Relaxed structures: MgTe3

Biaxial strain was applied to MgTe3 in the (001) plane. Positive strain is tensile. The atoms and the rest of the lattice relaxed, so that the only stress is the imposed one.

MgTe3 (P-421m), -1% biaxial strain in the (001) plane, relaxed in PBEsol:
{"group": "P-42_1m", "cell": {"a": 7.694, "c": 4.382}, "sites": [["Mg", "2a", 0, 0, 0], ["Te", "2c", 0, 0.5, 0.7188], ["Te", "4e", 0.2018, 0.7018, 0.1351]]}

MgTe3 (P-421m), -2% biaxial strain in the (001) plane, relaxed in PBEsol:
{"group": "P-42_1m", "cell": {"a": 7.616, "c": 4.432}, "sites": [["Mg", "2a", 0, 0, 0], ["Te", "2c", 0, 0.5, 0.7187], ["Te", "4e", 0.2012, 0.7012, 0.1387]]}

MgTe3 (P-421m), -3% biaxial strain in the (001) plane, relaxed in PBEsol:
{"group": "P-42_1m", "cell": {"a": 7.538, "c": 4.493}, "sites": [["Mg", "2a", 0, 0, 0], ["Te", "2c", 0, 0.5, 0.7185], ["Te", "4e", 0.2, 0.7, 0.1428]]}

MgTe3 (P-421m), -3% biaxial strain in the (001) plane, other dimensions held, relaxed in PBEsol:
{"group": "P-42_1m", "cell": {"a": 7.538, "c": 4.341}, "sites": [["Mg", "2a", 0, 0, 0], ["Te", "2c", 0, 0.5, 0.7153], ["Te", "4e", 0.2029, 0.7029, 0.1472]]}
